Relaxed structures: Ga2AlAs3

In strained Ga2AlAs3, one As atom in 15 (next to 1 Al and 3 Ga) was replaced by Sn, Te or Bi. All runs used one cell of 30 atoms, in which the atoms and the lattice normal to the strained plane relaxed.

Ga2AlAs3 (Imm2), under +0.75% of biaxial strain in the (001) plane, relaxed in PBEsol (doubtful):
{"group": "Imm2", "cell": {"a": 4.044, "b": 12.122, "c": 5.615}, "sites": [["Al", "2b", 0, 0.5, 0.0007], ["As", "2a", 0, 0, 0.7502], ["As", "4d", 0, 0.3332, 0.7498], ["Ga", "4d", 0, 0.1668, 0.9999]]}

Sn substituting for As (next to 1 Al and 3 Ga) in Ga2AlAs3 (Imm2), under +0.75% of biaxial strain in the (001) plane, 1 in 15, relaxed in PBEsol (doubtful):
30
Lattice="6.0607 -6.0703 -2.8525 6.0613 6.0703 2.8539 0.0006 -8.079 5.6755" pbc="T T T"
As 8.074 -4.093 -1.446
As 4.04 -4.007 -1.442
Al 6.062 -4.038 -0.012
Al 6.174 -8.076 0.095
As 6.073 -6.03 1.442
As 2.035 -2.024 1.401
As 6.05 -2.025 1.422
Sn 10.111 -2.031 1.415
As 6.074 1.98 1.403
As 6.068 -10.118 1.459
Ga 4.032 -10.058 2.849
Ga 8.105 -10.132 2.848
Ga 4.031 -6.065 2.829
Ga 8.09 -6.023 2.839
Ga 4.035 -2.045 2.834
Ga 4.042 1.943 2.795
Ga 8.082 2.025 2.831
Ga 8.013 -2.004 2.915
As 8.088 -8.072 4.209
As 4.038 -8.061 4.268
As 4.035 -4.059 4.251
As 8.071 -4.041 4.303
As 4.033 -0.04 4.255
As 8.063 0.035 4.286
Ga 1.992 -8.085 5.645
Ga 10.102 -7.991 5.619
Al 6.087 -8.094 5.658
Al 6.037 -4.059 5.698
Al 6.048 0.046 5.688
As 6.057 -1.999 7.057

Te substituting for As (next to 1 Al and 3 Ga) in Ga2AlAs3 (Imm2), under +0.75% of biaxial strain in the (001) plane, 1 in 15, relaxed in PBEsol (doubtful):
30
Lattice="6.0592 -6.0675 -2.85 6.0628 6.0675 2.8575 0.0037 -8.0845 5.696" pbc="T T T"
As 8.059 -4.055 -1.443
As 4.047 -3.999 -1.412
Al 6.067 -4.048 0.005
Al 6.213 -8.09 0.112
As 6.057 -6.044 1.441
As 2.039 -2.022 1.408
As 6.036 -2.024 1.414
Te 10.098 -2.02 1.423
As 6.088 2.01 1.411
As 6.066 -10.126 1.457
Ga 4.04 1.827 2.733
Ga 8.109 -10.116 2.844
Ga 8.076 -6.048 2.844
Ga 4.031 -2.043 2.848
Ga 4.042 -10.069 2.868
Ga 4.04 -6.074 2.865
Ga 8.088 2.022 2.853
Ga 7.906 -2.022 2.989
As 8.062 -8.081 4.241
As 4.049 -8.073 4.291
As 4.048 -4.054 4.267
As 8.082 -4.068 4.317
As 4.047 -0.046 4.297
As 8.089 0.032 4.302
Ga 10.104 -7.889 5.568
Ga 2.021 -8.084 5.688
Al 6.074 -8.087 5.695
Al 6.044 -4.05 5.703
Al 6.073 0.023 5.705
As 6.092 -2.013 7.092

Bi substituting for As (next to 1 Al and 3 Ga) in Ga2AlAs3 (Imm2), under +0.75% of biaxial strain in the (001) plane, 1 in 15, relaxed in PBEsol (doubtful):
30
Lattice="6.0605 -6.0657 -2.8467 6.0614 6.0657 2.8486 0.0009 -8.0881 5.6963" pbc="T T T"
As 8.069 -4.083 -1.441
As 4.041 -3.987 -1.435
Al 6.059 -4.041 -0.004
Al 6.22 -8.088 0.122
As 6.069 -6.03 1.447
As 2.05 -2.025 1.409
As 6.031 -2.026 1.424
Bi 10.108 -2.024 1.426
As 6.079 1.984 1.404
As 6.077 -10.121 1.483
Ga 4.035 -6.074 2.849
Ga 8.075 -6.029 2.848
Ga 4.035 -2.054 2.84
Ga 4.041 1.855 2.761
Ga 8.087 2.02 2.836
Ga 4.036 -10.055 2.869
Ga 8.11 -10.136 2.864
Ga 7.943 -2.021 2.953
As 8.074 -8.07 4.221
As 4.039 -8.064 4.291
As 4.039 -4.066 4.263
As 8.066 -4.053 4.325
As 4.037 -0.058 4.28
As 8.071 0.034 4.292
Ga 10.101 -7.939 5.59
Ga 1.994 -8.096 5.673
Al 6.086 -8.102 5.682
Al 6.036 -4.07 5.711
Al 6.064 0.037 5.697
As 6.071 -2.006 7.064
